Relaxed structures: Cd6SSe2Te3

In Cd6SSe2Te3, one Se atom in 4 was replaced by N, Sb or I. All runs used one cell of 24 atoms, in which the atoms and the lattice relaxed.

N substituting for Se in Cd6SSe2Te3 (C222), 1 in 4, relaxed in r2SCAN:
24
Lattice="6.1426 -0.0302 6.2739 -6.1474 0.0299 6.2785 3.1175 -9.2686 -0.001" pbc="T T T"
Cd 1.525 -7.779 1.425
Cd 1.628 -1.52 1.438
Te 3.093 -3.188 3.131
Te 0.066 -6.132 3.179
Te -0.034 -0.073 3.174
Cd -1.401 -7.821 4.869
Cd 4.632 -7.727 4.863
Cd 4.509 -1.497 4.86
Cd 1.261 -4.319 5.039
Cd -1.304 -1.772 5.103
Se 3.003 -6.105 6.221
S -2.983 -0.078 6.249
Se -2.944 -6.172 6.314
Se 6.157 -3.1 6.252
N 0.01 -3.049 6.278
S 2.975 -0.026 6.293
Cd -1.234 -4.338 7.516
Cd 1.317 -1.764 7.463
Cd 1.538 -7.764 7.69
Cd 4.58 -4.64 7.765
Te -0.005 -6.137 9.356
Te 3.079 -2.961 9.409
Te 0.024 -0.061 9.363
Cd 1.627 -4.664 11.091

N substituting for Se in Cd6SSe2Te3 (C222), 1 in 4, relaxed in PBEsol:
24
Lattice="6.0754 -0.0285 6.2231 -6.0809 0.0286 6.2284 3.0819 -9.1684 -0.0014" pbc="T T T"
Cd 1.503 -7.695 1.41
Cd 1.615 -1.504 1.428
Te 3.058 -3.164 3.107
Te -0.039 -0.076 3.143
Te 0.069 -6.065 3.157
Cd -1.387 -7.736 4.831
Cd 4.58 -7.647 4.816
Cd 4.455 -1.482 4.819
Cd 1.249 -4.275 4.999
Cd -1.293 -1.748 5.058
Se 2.969 -6.039 6.169
Se 6.089 -3.067 6.202
N 0.009 -3.014 6.229
S -2.948 -0.078 6.199
S 2.939 -0.025 6.242
Se -2.913 -6.103 6.265
Cd 1.305 -1.738 7.406
Cd -1.225 -4.294 7.456
Cd 1.521 -7.683 7.633
Cd 4.528 -4.591 7.708
Te -0.01 -6.069 9.279
Te 3.045 -2.916 9.332
Te 0.026 -0.063 9.293
Cd 1.609 -4.61 10.994

Sb substituting for Se in Cd6SSe2Te3 (C222), 1 in 4, spin-polarized, relaxed in r2SCAN:
24
Lattice="6.2679 0.0012 6.2236 -6.3098 -0.0003 6.2656 3.1433 -9.6859 -0.0111" pbc="T T T"
Cd 1.53 -8.12 1.373
Cd 1.599 -1.559 1.421
Te 3.115 -9.673 3.099
Te 0.005 -6.521 3.108
Te 3.123 -3.229 3.112
Cd 4.772 -8.171 4.817
Cd -1.589 -8.064 4.845
Cd 1.631 -4.957 4.801
Cd 4.685 -1.594 4.791
Cd -1.7 -1.436 4.889
Se -3.241 -6.472 6.222
Sb -0.022 -3.228 6.234
Se 6.268 -3.209 6.235
S 3.196 -0.006 6.2
S -0.092 -9.617 6.277
Se 3.195 -6.546 6.263
Cd 1.649 -1.467 7.614
Cd 1.51 -8.115 7.673
Cd -1.668 -4.926 7.7
Cd 4.708 -4.838 7.711
Te 3.131 -9.684 9.368
Te -0.049 -6.505 9.38
Te 3.123 -3.171 9.357
Cd 1.501 -4.801 10.99

Sb substituting for Se in Cd6SSe2Te3 (C222), 1 in 4, spin-polarized, relaxed in PBEsol:
24
Lattice="6.2165 0.0007 6.1845 -6.2273 -0.0002 6.1954 3.1104 -9.5879 -0.0031" pbc="T T T"
Cd 1.516 -8.044 1.362
Cd 1.584 -1.542 1.414
Te 3.089 -9.568 3.081
Te 0.015 -6.451 3.08
Te 3.097 -3.193 3.093
Cd 4.737 -8.095 4.79
Cd -1.557 -7.986 4.798
Cd 1.627 -4.917 4.762
Cd 4.649 -1.581 4.759
Cd -1.67 -1.425 4.838
S -0.075 -9.518 6.221
Se 3.178 -6.477 6.22
Se -3.193 -6.401 6.157
Sb -0.008 -3.189 6.178
Se 6.218 -3.174 6.197
S 3.177 -0.009 6.153
Cd 1.509 -8.039 7.611
Cd -1.632 -4.885 7.631
Cd 1.65 -1.46 7.555
Cd 4.674 -4.787 7.663
Te 3.122 -9.582 9.292
Te -0.027 -6.435 9.299
Te 3.115 -3.129 9.283
Cd 1.515 -4.749 10.89

I substituting for Se in Cd6SSe2Te3 (C222), 1 in 4, relaxed in r2SCAN:
24
Lattice="6.4134 0.0034 6.3245 -6.4156 -0.0037 6.3267 3.2019 -9.6143 -0.0002" pbc="T T T"
Cd 1.567 -8.06 1.41
Cd 1.602 -1.55 1.395
Te 3.228 -9.577 3.157
Te -0.031 -6.482 3.152
Te 3.192 -3.127 3.165
Cd 1.833 -5.06 4.67
Cd -1.857 -1.311 4.733
Cd 4.886 -8.078 4.928
Cd -1.611 -8.05 4.927
Cd 4.811 -1.566 4.915
S 6.469 -9.604 6.304
Se -3.276 -6.435 6.291
I -0.003 -3.199 6.325
Se 6.409 -3.176 6.331
S -0.072 -9.575 6.353
Se 3.271 -6.476 6.368
Cd 1.552 -8.069 7.701
Cd 4.851 -4.795 7.781
Cd 1.843 -1.333 7.923
Cd -1.827 -5.037 7.994
Te 3.172 -9.585 9.494
Te 0.026 -6.475 9.501
Te 3.215 -3.21 9.489
Cd 1.549 -4.772 11.179

I substituting for Se in Cd6SSe2Te3 (C222), 1 in 4, relaxed in PBEsol:
24
Lattice="6.3451 0.0035 6.2647 -6.3466 -0.0028 6.2662 3.1682 -9.5138 -0.0008" pbc="T T T"
Cd 1.55 -7.978 1.402
Cd 1.584 -1.532 1.385
Te 3.196 -9.477 3.129
Te -0.033 -6.415 3.122
Te 3.159 -3.088 3.134
Cd 1.804 -4.996 4.627
Cd -1.825 -1.311 4.698
Cd -1.59 -7.971 4.877
Cd 4.834 -7.99 4.88
Cd 4.758 -1.546 4.867
S 6.4 -9.502 6.243
Se -3.239 -6.369 6.229
S -0.068 -9.479 6.292
Se 3.235 -6.404 6.307
I 0 -3.166 6.264
Se 6.341 -3.142 6.27
Cd 1.535 -7.984 7.627
Cd 4.799 -4.744 7.712
Cd 1.816 -1.327 7.842
Cd -1.798 -4.972 7.91
Te 3.137 -9.481 9.401
Te 0.028 -6.408 9.409
Te 3.181 -3.178 9.399
Cd 1.533 -4.724 11.069
